Relaxed structures: Mo4S6SeTe

In Mo4S6SeTe, one S atom in 12 (site 5 of 6) was replaced by Br or Bi. All runs used one cell of 24 atoms, in which the atoms and the lattice relaxed.

Br substituting for S (site 5 of 6) in Mo4S6SeTe (Pm), 1 in 12, spin-polarized, relaxed in PBE+D3(BJ) (VASP):
24
Lattice="-5.5668 -3.2182 0.0012 5.5668 -3.2182 -0.0012 -0.0033 -3.2182 12.4582" pbc="T T T"
Te -0.937 -4.828 1.324
Te -0.937 -1.609 1.324
Se 1.848 -3.218 1.545
Se -3.717 -3.218 1.552
Mo 0.938 -4.824 3.269
Mo -1.88 -3.218 3.282
Mo 3.682 -3.218 3.279
Mo 0.938 -1.612 3.269
S 1.835 -6.436 4.805
S -0.928 -4.832 4.778
S 4.639 -4.822 4.776
S 1.841 -3.218 4.812
Br -1.849 -3.218 7.489
S -1.85 -6.436 7.771
S -4.635 -4.827 7.771
S 0.931 -4.828 7.77
Mo -0.897 -8.003 9.321
Mo -3.707 -6.436 9.315
Mo 1.81 -6.437 9.318
Mo -0.897 -4.87 9.321
S 3.712 -6.436 10.801
S 0.935 -8.039 10.871
S -1.849 -6.437 10.865
S 0.935 -4.834 10.871

Bi substituting for S (site 5 of 6) in Mo4S6SeTe (Pm), 1 in 12, spin-polarized, relaxed in PBE+D3(BJ) (VASP):
24
Lattice="-5.576 -3.2226 -0.0036 5.576 -3.2226 0.0036 0.0077 -3.2226 12.6101" pbc="T T T"
Te -0.937 -4.835 1.307
Te -0.937 -1.611 1.307
Se -3.724 -3.223 1.537
Se 1.852 -3.223 1.535
Mo 0.94 -4.828 3.259
Mo -1.883 -3.223 3.262
Mo 3.684 -3.223 3.269
Mo 0.94 -1.617 3.259
S 1.837 -6.445 4.787
S -0.931 -4.839 4.753
S 4.645 -4.829 4.757
S 1.842 -3.223 4.807
Bi -1.839 -3.223 7.36
S -1.845 -6.445 7.971
S -4.629 -4.837 7.966
S 0.947 -4.831 7.969
Mo -0.899 -8.038 9.523
Mo -3.705 -6.445 9.493
Mo 1.85 -6.445 9.52
Mo -0.899 -4.852 9.523
S -1.861 -6.445 11.047
S 3.728 -6.445 10.994
S 0.958 -8.066 11.058
S 0.958 -4.824 11.058
